Relaxed structures: In2AlPAs2

In In2AlPAs2, every P atom was replaced by N or Sb. Each began in the structure of In2AlPAs2, and the atoms and the lattice relaxed within its symmetry.

In2AlPAs2 (Imm2), relaxed in PBEsol (VASP):
{"group": "Imm2", "cell": {"a": 4.144, "b": 4.162, "c": 17.634}, "sites": [["Al", "2a", 0, 0, 0.2463], ["As", "2b", 0, 0.5, 0.0017], ["As", "2b", 0, 0.5, 0.3222], ["In", "2a", 0, 0, 0.5914], ["In", "2a", 0, 0, 0.9126], ["P", "2b", 0, 0.5, 0.6757]]}

In2AlPAs2 (Imm2), relaxed in r2SCAN (VASP):
{"group": "Imm2", "cell": {"a": 4.15, "b": 4.169, "c": 17.708}, "sites": [["Al", "2a", 0, 0, 0.2465], ["As", "2b", 0, 0.5, 0.0017], ["As", "2b", 0, 0.5, 0.322], ["In", "2a", 0, 0, 0.5913], ["In", "2a", 0, 0, 0.9125], ["P", "2b", 0, 0.5, 0.676]]}

In2AlNAs2 (Imm2), relaxed in PBEsol (VASP):
{"group": "Imm2", "cell": {"a": 3.808, "b": 4.062, "c": 16.329}, "sites": [["Al", "2b", 0, 0.5, 0.2242], ["As", "2a", 0, 0, 0.0095], ["As", "2a", 0, 0, 0.3067], ["In", "2b", 0, 0.5, 0.6162], ["In", "2b", 0, 0.5, 0.9126], ["N", "2a", 0, 0, 0.6808]]}
